Crystal record: Gd3Si7 (Cmmm)

Gd3Si7 was built from Gd3Sn7 (Cmmm) by replacing Sn by Si.

Method
PBEsol: plane-wave DFT, gave the structure
HSE06: hybrid DFT, relaxed for itself
MACE-MPA-0: machine-learned potential, relaxed for itself

Computing times, on virtual CPUs of a shared AMD EPYC server
Method | k-points | One run
PBEsol | 8×8×8 | 84 s on 2 CPUs
r2SCAN | 8×8×8 | 68 s on 2 CPUs
HSE06 | 8×8×8 | 78 s on 16 CPUs
HSEsol | 8×8×8 | 74 s on 16 CPUs
MACE-MPA-0 | n/a | under 1 s on 1 CPU
One run is the wall time to compute the 10-atom cell from scratch, at fixed geometry with those k-points, plus any analysis of its bands, orbitals and charges, which differs between methods.

A machine-learned potential finds that this structure, once disturbed, distorts and gains at least 59 meV per atom. PBEsol: This metal's shear constants change too much with the k-mesh or smearing to give. PBEsol: Without U the 4f levels lie too near the Fermi level. HSE06: An open 4f shell can settle in one of several states, which need not be the lowest. HSE06 tends to make a metal's bands too wide and its moments too large, so a GGA is often nearer to measurement. Bulk Gd3Si7 was computed with parallel spins. At its relaxed geometry under PBEsol, the lower of two antiparallel starts ends within 15 meV per magnetic atom, so the true order is left open.

Structure
Orthorhombic, Cmmm (No. 65), with a = 3.820 Å, b = 24.950 Å, c = 3.889 Å
Si 2c (0, 1/2, 1/2), 4i (0, 0.2217, 0), 4i (0, 0.4094, 0), 4j (0, 0.0894, 1/2)
Gd 2a (0, 0, 0), 4j (0, 0.3183, 1/2)

Stability
At 0 K, PBEsol finds it unstable, with imaginary vibration at the zone centre (down to 36i cm⁻¹).

Properties
Formation energy (eV/atom): PBEsol gives −0.496, HSE06 gives −0.345, MACE-MPA-0 gives −0.369
Spin moment per atom (μB): PBEsol gives 2.08, HSE06 gives 2.11
Volume per atom (Å³): PBEsol gives 18.53, HSE06 gives 19.22, MACE-MPA-0 gives 19.17
Bulk modulus (GPa): PBEsol gives 88

It has no band gap in PBEsol, and the states at the Fermi level are mainly Si p and Gd d. It has none in HSE06 or HSEsol either.